Crystal record: Ba2ScTiO6 (Fm-3m)

This crystal was derived from Ba2ScSnO6 (Fm-3m) by replacing Sn by Ti.

How was it computed?
Structure relaxed by r2SCAN in our DFT code. Also run on that structure: the hybrid HSE06 (our DFT code) and the hybrid HISS (our DFT code). Relaxed separately: the machine-learned potential SevenNet-l3i5.

Computing times, on virtual CPUs of a shared AMD EPYC server
Method | k-points | One run
r2SCAN (our DFT code) | 7×7×7 | 13 s on 1 CPU
r2SCAN (VASP) | 7×7×7 | not given
r2SCAN (our DFT code, second run) | 7×7×7 | 11 s on 1 CPU
TM (VASP) | 7×7×7 | not given
HSE06 (our DFT code) | 7×7×7 | 2.1 min on 6 CPUs
HISS (our DFT code) | 7×7×7 | 3.2 min on 6 CPUs
SevenNet-l3i5 | n/a | 1.2 s on 1 CPU
One run is the wall time to compute the 10-atom cell from scratch, at fixed geometry with those k-points, plus any analysis of its bands, orbitals and charges, which differs between methods.

HSE06 tends to make a metal's bands too wide and its moments too large, so a GGA is often nearer to measurement. HISS tends to make a metal's bands too wide and its moments too large, so a GGA is often nearer to measurement. HISS is a doubly range-separated hybrid on PBE, with exact exchange only at middle range. The density of states is a broadened average over interpolated bands, and can be 20% or more from the value at the Fermi level itself.

Where are the atoms?
data_Ba2ScTiO6
_symmetry_space_group_name_H-M 'Fm-3m'
_symmetry_Int_Tables_number 225
_cell_length_a 8.169
_cell_length_b 8.169
_cell_length_c 8.169
_cell_angle_alpha 90
_cell_angle_beta 90
_cell_angle_gamma 90
loop_
_atom_site_label
_atom_site_fract_x
_atom_site_fract_y
_atom_site_fract_z
O1 0 0 0.2584
Sc1 0 0 0
Ti1 0 0 0.5
Ba1 0.25 0.25 0.25

What is known of its stability?
At 0 K, LDA in our DFT code finds no imaginary vibration at the zone centre.

What does the calculation predict?
Property | Method and value
Formation energy (eV/atom) | r2SCAN gives −3.257, SevenNet-l3i5 gives −2.974
Volume per atom (Å³) | r2SCAN gives 13.63, SevenNet-l3i5 gives 14.00
Bulk modulus (GPa) | SevenNet-l3i5 gives 142
Density of states at E_F (states/eV per atom) | r2SCAN gives 0.68, HSE06 gives 0.51, HISS gives 0.53
Shear modulus (GPa) | SevenNet-l3i5 gives 71
Debye temperature from elasticity (K) | SevenNet-l3i5 gives 497
Highest phonon at Γ (cm⁻¹) | SevenNet-l3i5 gives 699

It has no band gap in r2SCAN, and the states at the Fermi level are mainly O p. It has none in HSE06 or HISS either. LDA in our DFT code disagrees on the shear modulus, giving 89 GPa.